Relaxed structures: HfC

The outermost plane of Hf on both faces of a (001) film of HfC was replaced by Ti, Nb or W. The film has 10 atoms in its cell. They relaxed, at the in-plane lattice that an earlier step gave it.

A (001) film of HfC, about 12 Å thick, with Ti for the outermost Hf, relaxed in PBEsol (GPAW):
10
Lattice="3.2644 0 0 0 3.2644 0 0 0 22.2511" pbc="T T F"
C 0 0 6.586
Ti 1.632 1.632 6.717
Hf 0 0 8.832
C 1.632 1.632 8.791
C 0 0 11.126
Hf 1.632 1.632 11.126
Hf 0 0 13.419
C 1.632 1.632 13.46
Ti 1.632 1.632 15.534
C 0 0 15.665

A (001) film of HfC, about 12 Å thick, with W for the outermost Hf, relaxed in PBEsol (GPAW):
10
Lattice="3.2644 0 0 0 3.2644 0 0 0 22.2511" pbc="T T F"
C 0 0 6.582
W 1.632 1.632 6.797
C 1.632 1.632 8.786
Hf 0 0 8.877
C 0 0 11.126
Hf 1.632 1.632 11.126
Hf 0 0 13.375
C 1.632 1.632 13.465
W 1.632 1.632 15.454
C 0 0 15.669
